Relaxed structures: PtS2

Shear strain was applied to PtS2 between [1-100] and [0001]. The strain is the decrease of the right angle between them, in hundredths of a radian. Only the atoms relaxed in the strained cells.

PtS2 (P-3m1), relaxed in HSE06+D3 (VASP):
{"group": "P-3m1", "cell": {"a": 3.531, "c": 5.17}, "sites": [["Pt", "1a", 0, 0, 0], ["S", "2d", "1/3", "2/3", 0.234]]}

PtS2 (P-3m1), +1.12% shear strain between [1-100] and [0001], relaxed in HSE06+D3 (VASP):
{"group": "C2/m", "cell": {"a": 6.115, "b": 3.531, "c": 5.172, "beta": 90.64}, "sites": [["Pt", "2a", 0, 0, 0], ["S", "4i", 0.1687, 0.5, 0.2339]]}

PtS2 (P-3m1), +1.12% shear strain between [1-100] and [0001], relaxed in LDA (VASP) (doubtful: it relaxed to a cell whose proportions differ from the given one's by over 8%):
{"group": "C2/m", "cell": {"a": 6.175, "b": 3.565, "c": 4.565, "beta": 90.64}, "sites": [["Pt", "2a", 0, 0, 0], ["S", "4i", 0.1684, 0.5, 0.2609]]}

PtS2 (P-3m1), +1.12% shear strain between [1-100] and [0001], relaxed in vdW-DF3-opt2 (Quantum ESPRESSO) (doubtful: it relaxed to a cell whose proportions differ from the given one's by over 8%):
{"group": "C2/m", "cell": {"a": 6.215, "b": 3.588, "c": 4.814, "beta": 90.64}, "sites": [["Pt", "2a", 0, 0, 0], ["S", "4i", 0.1685, 0.5, 0.2529]]}

PtS2 (P-3m1), +1.12% shear strain between [1-100] and [0001], relaxed in rev-vdW-DF2 (CP2K):
{"group": "C2/m", "cell": {"a": 6.212, "b": 3.586, "c": 5.002, "beta": 90.64}, "sites": [["Pt", "2a", 0, 0, 0], ["S", "4i", 0.1686, 0.5, 0.2467]]}

PtS2 (P-3m1), +2.25% shear strain between [1-100] and [0001], relaxed in HSE06+D3 (VASP):
{"group": "C2/m", "cell": {"a": 6.116, "b": 3.531, "c": 5.172, "beta": 91.29}, "sites": [["Pt", "2a", 0, 0, 0], ["S", "4i", 0.1708, 0.5, 0.2339]]}

PtS2 (P-3m1), +2.25% shear strain between [1-100] and [0001], relaxed in LDA (VASP) (doubtful: it relaxed to a cell whose proportions differ from the given one's by over 8%):
{"group": "C2/m", "cell": {"a": 6.175, "b": 3.565, "c": 4.565, "beta": 91.29}, "sites": [["Pt", "2a", 0, 0, 0], ["S", "4i", 0.1702, 0.5, 0.2608]]}

PtS2 (P-3m1), +2.25% shear strain between [1-100] and [0001], relaxed in vdW-DF3-opt2 (Quantum ESPRESSO) (doubtful: it relaxed to a cell whose proportions differ from the given one's by over 8%):
{"group": "C2/m", "cell": {"a": 6.216, "b": 3.588, "c": 4.815, "beta": 91.29}, "sites": [["Pt", "2a", 0, 0, 0], ["S", "4i", 0.1704, 0.5, 0.2529]]}

PtS2 (P-3m1), +2.25% shear strain between [1-100] and [0001], relaxed in rev-vdW-DF2 (CP2K):
{"group": "C2/m", "cell": {"a": 6.212, "b": 3.586, "c": 5.003, "beta": 91.29}, "sites": [["Pt", "2a", 0, 0, 0], ["S", "4i", 0.1706, 0.5, 0.2467]]}

PtS2 (P-3m1), +3.38% shear strain between [1-100] and [0001], relaxed in HSE06+D3 (VASP):
{"group": "C2/m", "cell": {"a": 6.116, "b": 3.531, "c": 5.172, "beta": 91.94}, "sites": [["Pt", "2a", 0, 0, 0], ["S", "4i", 0.1729, 0.5, 0.2339]]}

PtS2 (P-3m1), +3.38% shear strain between [1-100] and [0001], relaxed in LDA (VASP) (doubtful: it relaxed to a cell whose proportions differ from the given one's by over 8%):
{"group": "C2/m", "cell": {"a": 6.176, "b": 3.565, "c": 4.565, "beta": 91.94}, "sites": [["Pt", "2a", 0, 0, 0], ["S", "4i", 0.1719, 0.5, 0.2607]]}

PtS2 (P-3m1), +3.38% shear strain between [1-100] and [0001], relaxed in vdW-DF3-opt2 (Quantum ESPRESSO) (doubtful: it relaxed to a cell whose proportions differ from the given one's by over 8%):
{"group": "C2/m", "cell": {"a": 6.216, "b": 3.588, "c": 4.815, "beta": 91.94}, "sites": [["Pt", "2a", 0, 0, 0], ["S", "4i", 0.1722, 0.5, 0.2528]]}

PtS2 (P-3m1), +3.38% shear strain between [1-100] and [0001], relaxed in rev-vdW-DF2 (CP2K):
{"group": "C2/m", "cell": {"a": 6.213, "b": 3.586, "c": 5.003, "beta": 91.94}, "sites": [["Pt", "2a", 0, 0, 0], ["S", "4i", 0.1726, 0.5, 0.2467]]}
